Relaxed structures: PtCuSn2

The outermost plane of Sn on both faces of a (10-10) film of PtCuSn2 was replaced by Si, Ge or Pb. The film has 12 atoms in its cell. They relaxed, at the in-plane lattice that an earlier step gave it.

A (10-10) film of PtCuSn2, about 11 Å thick, relaxed in LDA (Quantum ESPRESSO):
12
Lattice="4.0841 0 0 0 5.198 0 0 0 22.3937" pbc="T T F"
Sn 0 1.321 6.62
Pt 2.042 0.024 7.727
Cu 2.042 2.639 7.699
Sn 0 3.855 8.81
Sn 2.042 1.317 10.033
Pt 0 0 11.197
Cu 0 2.599 11.197
Sn 2.042 3.881 12.361
Sn 0 1.343 13.583
Cu 2.042 2.559 14.694
Pt 2.042 5.174 14.667
Sn 0 3.877 15.774

A (10-10) film of PtCuSn2, about 11 Å thick, with Si for the outermost Sn, relaxed in LDA (Quantum ESPRESSO):
12
Lattice="4.0841 0 0 0 5.198 0 0 0 22.1921" pbc="T T F"
Si 0 1.322 7.121
Cu 2.042 2.71 7.486
Pt 2.042 0.171 7.554
Sn 0 3.9 8.651
Sn 2.042 1.329 9.973
Pt 0 0 11.096
Cu 0 2.599 11.096
Sn 2.042 3.869 12.219
Sn 0 1.298 13.541
Pt 2.042 5.027 14.638
Cu 2.042 2.488 14.706
Si 0 3.876 15.072

A (10-10) film of PtCuSn2, about 11 Å thick, with Ge for the outermost Sn, relaxed in LDA (Quantum ESPRESSO):
12
Lattice="4.0841 0 0 0 5.198 0 0 0 22.1921" pbc="T T F"
Ge 0 1.304 6.902
Cu 2.042 2.65 7.531
Pt 2.042 0.07 7.58
Sn 0 3.859 8.69
Sn 2.042 1.314 9.936
Pt 0 0 11.096
Cu 0 2.599 11.096
Sn 2.042 3.884 12.256
Sn 0 1.339 13.502
Pt 2.042 5.128 14.612
Cu 2.042 2.548 14.661
Ge 0 3.894 15.29

A (10-10) film of PtCuSn2, about 11 Å thick, with Pb for the outermost Sn, relaxed in LDA (Quantum ESPRESSO):
12
Lattice="4.0841 0 0 0 5.198 0 0 0 22.1921" pbc="T T F"
Pb 0 1.346 6.366
Cu 2.042 2.634 7.646
Pt 2.042 0.01 7.654
Sn 0 3.864 8.711
Sn 2.042 1.32 9.939
Pt 0 0 11.096
Cu 0 2.599 11.096
Sn 2.042 3.878 12.253
Sn 0 1.334 13.481
Cu 2.042 2.564 14.546
Pt 2.042 5.188 14.538
Pb 0 3.852 15.826
